Relaxed structures: Fe3Se4

In Fe3Se4, one Se atom in 16 (4-fold site) was replaced by P or S. All runs used one cell of 28 atoms, in which the atoms and the lattice relaxed.

P substituting for Se (4-fold site) in Fe3Se4 (R-3), 1 in 16, spin-polarized, relaxed in PBEsol:
28
Lattice="4.4558 -2.5486 6.7074 -4.5415 -2.5978 6.7457 -0.0001 -5.1787 -6.7391" pbc="T T T"
Se -0.037 -5.189 -4.57
Fe 1.45 -5.31 -2.784
Fe -0.668 -3.863 -2.766
Fe -0.888 -6.395 -2.731
P -1.476 -7.31 -0.793
Se 2.723 -5.455 -0.813
Se -1.129 -2.671 -0.801
Fe 0.611 -6.514 -0.595
Fe -1.513 -5.103 -0.595
Fe 0.813 -3.964 -0.602
Se -0.031 -5.173 1.2
Se -1.179 -7.822 2.541
Se 2.846 -4.754 2.54
Se -1.81 -2.904 2.605
Se 1.691 -7.439 4.146
Se -2.941 -5.581 4.167
Se 1.075 -2.506 4.165
Se -0.074 -5.133 5.511
Fe -0.91 -6.359 7.306
Fe 1.408 -5.277 7.307
Fe -0.739 -3.745 7.256
Se 1.038 -7.679 7.503
Se -2.781 -4.847 7.504
Se 1.574 -2.956 7.53
Fe 0.551 -6.489 9.478
Fe -1.543 -5.02 9.5
Fe 0.771 -3.936 9.486
Se -0.034 -5.158 11.3

S substituting for Se (4-fold site) in Fe3Se4 (R-3), 1 in 16, spin-polarized, relaxed in PBEsol:
28
Lattice="4.4733 -2.5509 6.7274 -4.5408 -2.5888 6.7581 0.0009 -5.1879 -6.7615" pbc="T T T"
Se -0.042 -5.21 -4.576
Fe -0.882 -6.428 -2.756
Fe 1.46 -5.317 -2.799
Fe -0.657 -3.863 -2.779
S -1.471 -7.289 -0.802
Se 2.716 -5.465 -0.817
Se -1.136 -2.693 -0.8
Fe 0.616 -6.522 -0.597
Fe -1.502 -5.089 -0.589
Fe 0.829 -3.959 -0.601
Se -0.008 -5.166 1.204
Se -1.163 -7.832 2.545
Se 2.854 -4.762 2.54
Se -1.812 -2.909 2.595
Se 1.718 -7.452 4.156
Se -2.938 -5.576 4.168
Se 1.095 -2.505 4.172
Se -0.052 -5.138 5.526
Fe -0.905 -6.351 7.32
Fe 1.419 -5.277 7.331
Fe -0.695 -3.743 7.28
Se 1.043 -7.668 7.522
Se -2.769 -4.825 7.509
Se 1.606 -2.956 7.554
Fe 0.558 -6.489 9.5
Fe -1.545 -5.017 9.512
Fe 0.789 -3.934 9.513
Se -0.057 -5.151 11.305
